Trigonal Sc2AlN3 from first principles

This crystal was built from Ga2AlN3 (R3; itself made from GaN by substitution) by replacing Ga by Sc.

The DFT code relaxed the cell in PBE, with the DFT code's soft PAW datasets, plane waves to 420 eV, Gaussian smearing of 0.02 eV. That geometry also served for the hybrid HSE03. A copy was also relaxed with the machine-learned potential PET-OMat-S+D3(BJ) and r2SCAN.

Computing times, on virtual CPUs of a shared Intel Xeon (Granite Rapids) server
Method | k-points | One run
PBE | 5×5×5 | 37 s on 1 CPU
r2SCAN | 5×5×5 | 46 s on 1 CPU
HSE03 | 3×3×3 | 88 s on 1 CPU
PET-OMat-S+D3(BJ) | n/a | under 1 s on 1 CPU
One run is the wall time to compute the 12-atom cell from scratch, at fixed geometry with those k-points, plus any analysis of its bands, orbitals and charges, which differs between methods.

The cell's proportions changed by 24% as it relaxed. In PBE, the conduction edge lies off the points of symmetry and was only roughly located, which at times puts the electron mass 10% or more off.

The crystal is trigonal (R3). Its primitive cell in extended XYZ format, in Å:
12
Lattice="3.0669 -1.7706 -4.6356 -3.0669 -1.7706 -4.6356 0 3.5413 -4.6356" pbc="T T T"
N -1.981 0.157 -8.928
N 0 0 -2.001
N 1.126 1.637 -8.928
N 0 0 -6.45
N 0.854 -1.794 -8.928
N 0 0 -11.06
Al 0 0 -9.14
Al 0 0 -13.876
Sc -2.034 0.055 -6.733
Sc 0 0 -4.357
Sc 1.065 1.734 -6.733
Sc 0.969 -1.789 -6.733

Sc has 5 N at 2.03 to 2.45 Å; Al has 4 N at 1.92 to 2.03 Å.

At 0 K, PBE finds no imaginary vibration at the zone centre.

Property | PBE | HSE03 | PET-OMat-S+D3(BJ) | r2SCAN
Band gap (eV) | 1.82 | 2.72 | n/a | 2.12
Formation energy (eV/atom) | −1.528 | n/a | −1.705 | −1.788
Volume per atom (Å³) | 12.59 | n/a | 12.26 | 12.40
Mean static permittivity | 16.7 | n/a | n/a | n/a
Bulk modulus (GPa) | 143 | n/a | 151 | 155
Harmonic-mean electron mass (m_e) | 0.771 | n/a | n/a | 0.740
Harmonic-mean hole mass (m_e) | 0.54 | n/a | n/a | 0.54

In PBE the gap is indirect; the valence edge is mainly N p; the conduction edge is mainly Sc d.